Relaxed structures from a DFT study of As on Al's site in MgAl2O4 (Fd-3m)

They can include metastable forms and reference structures, such as a clean host or a free molecule. Learned potentials proposed many of the starting structures, and made any amorphous part.

A periodic cell (Al23AsMg12O48, charge -4), relaxed in DD-RSH-CAM:
84
Lattice="-8.0847 -4.0424 4.0424 -4.0424 4.0424 8.0847 -4.0424 8.0847 -4.0424" pbc="T T T"
Al -6.074 8.07 -1.965
O -5.902 6.185 -1.933
Al -3.933 6.175 -1.928
O -3.762 4.375 -1.759
O -9.798 4.07 -0.197
Al -7.947 4.041 -0.124
O -6.05 7.937 -0.062
Al -2.015 1.999 0.003
O -6.059 4.11 0.032
O -7.871 5.847 -0.007
Al -6.035 6.024 -0.006
O -4.205 6.239 -0.001
O -3.917 1.893 0.121
Mg -11.246 4.747 0.918
Mg -7.169 1.017 1.009
Mg -7.087 9.031 1.183
O -8.503 7.633 1.619
O -7.871 4.019 1.726
O -3.939 0.1 1.93
O -2.152 1.901 1.932
O -6.136 5.8 1.851
Al -8.133 5.886 1.947
Al -6.023 3.986 1.955
O -10.211 5.962 2.027
Al -10.219 7.908 1.994
Al -10.073 0.174 2.142
Al -4.03 1.996 2.05
O -10.097 2.126 2.124
O -5.921 2.1 2.135
O -4.117 3.892 2.143
O -8.15 -0.129 2.241
O -12.342 4.03 2.335
Mg -5.217 7.136 3.052
Mg -5.032 -1.011 3.162
Mg -8.994 3.345 3.168
As -7.471 8.075 3.441
O -8.468 5.398 3.681
O -10.362 7.755 3.769
O -8.228 -1.982 3.927
O -5.925 3.912 3.929
Al -10.192 5.954 3.942
O -9.937 -0.128 4.017
O -4.147 2.116 3.967
Al -8.099 0.005 4.06
O -6.286 0.138 4.105
Al -6.067 2.015 4.075
Al -4.042 4.043 4.056
O -7.964 1.99 4.193
Al -12.238 4.043 4.164
O -12.118 5.888 4.22
O -10.411 4.054 4.269
O -7.714 10.77 4.435
Mg -11.126 1.031 5.031
Mg -7.101 5.13 4.97
Mg -11.005 9.073 4.962
O -8.052 0.132 5.901
O -3.918 4.175 5.939
O -10.185 5.941 5.915
O -6.18 1.881 5.977
Al -8.078 2.044 6.067
Al -10.151 4.058 6.087
O -12.055 4.189 6.064
Al -12.114 6.1 6.05
O -12.147 8.011 6.075
O -10.006 2.144 6.209
O -8.2 3.95 6.196
O -5.97 6.206 6.188
O -13.968 6.327 6.154
Mg -8.991 7.095 6.972
Mg -9.058 -1.028 7.096
Mg -4.958 2.949 7.11
O -12.114 6.271 7.893
O -8.193 2.15 7.972
O -9.999 3.944 7.995
Al -10.121 2.048 8.089
Al -8.077 4.043 8.09
O -10.213 0.153 8.175
O -12.04 1.93 8.201
O -6.183 4.135 8.21
Al -14.061 6.25 8.157
O -13.779 4.489 8.5
O -10.207 1.947 9.981
Al -10.029 0.058 10.082
Al -12.149 2.031 10.119

A periodic cell (Al23AsMg12O48, charge -3, atomic moments summing to 0.6 μB), relaxed in r2SCAN:
84
Lattice="-8.0847 -4.0424 4.0424 -4.0424 4.0424 8.0847 -4.0424 8.0847 -4.0424" pbc="T T T"
Al -6.086 8.078 -1.976
O -5.916 6.189 -1.941
Al -3.95 6.179 -1.942
O -9.802 4.069 -0.201
Al -7.944 4.037 -0.137
Al -2.028 2.004 -0.008
O -6.052 4.127 0.033
O -7.893 5.86 -0.015
Al -6.051 6.037 -0.009
O -4.207 6.211 -0.023
O -6.057 7.951 -0.042
O -3.936 1.902 0.102
Mg -11.25 4.754 0.904
Mg -7.146 1.018 1.007
Mg -7.128 9.067 1.152
O -7.883 4.005 1.72
O -8.427 7.662 1.658
O -3.952 0.094 1.922
O -2.163 1.906 1.921
Al -8.174 5.865 1.928
O -6.174 5.858 1.883
Al -4.045 1.999 2.033
Al -6.034 3.999 1.965
O -10.181 5.977 2.004
Al -10.199 7.918 1.977
Al -10.062 0.153 2.114
O -10.087 2.094 2.098
O -5.933 2.096 2.13
O -4.13 3.906 2.137
O -8.15 -0.124 2.217
O -12.342 4.044 2.329
Mg -5.049 -1.031 3.106
Mg -5.196 7.093 3.09
Mg -8.988 3.318 3.167
As -7.597 8.078 3.548
O -8.46 5.391 3.687
O -10.218 7.771 3.79
O -8.226 -1.973 3.931
O -5.944 3.914 3.931
O -9.967 -0.12 3.999
O -4.151 2.112 3.961
Al -10.183 5.937 3.953
Al -8.103 -0.007 4.058
O -6.262 0.111 4.107
Al -6.071 2.005 4.062
Al -4.05 4.036 4.052
O -7.972 1.959 4.185
Al -12.243 4.037 4.161
O -12.102 5.906 4.208
O -10.411 4.03 4.258
O -7.725 10.768 4.422
Mg -11.127 1.031 5.043
Mg -7.107 5.112 4.989
Mg -10.997 9.066 4.962
O -8.04 0.108 5.923
O -3.93 4.159 5.945
O -10.185 5.928 5.919
O -6.166 1.86 5.977
Al -8.078 2.026 6.072
Al -10.151 4.038 6.087
O -12.084 4.163 6.06
Al -12.116 6.078 6.052
O -12.158 7.988 6.055
O -10.006 2.124 6.206
O -8.194 3.936 6.187
O -5.978 6.212 6.164
O -14.006 6.259 6.174
O -7.833 8.387 6.176
Mg -9.002 7.092 6.956
Mg -9.084 -1.043 7.086
Mg -4.984 2.953 7.108
O -12.111 6.256 7.895
O -8.186 2.127 7.98
O -10.005 3.936 7.995
Al -10.117 2.03 8.088
Al -8.084 4.035 8.085
O -10.22 0.123 8.173
O -12.045 1.918 8.195
O -6.185 4.136 8.194
Al -14.052 6.252 8.177
O -13.789 4.455 8.427
O -10.214 1.934 9.976
Al -10.048 0.032 10.078
Al -12.147 2.025 10.115
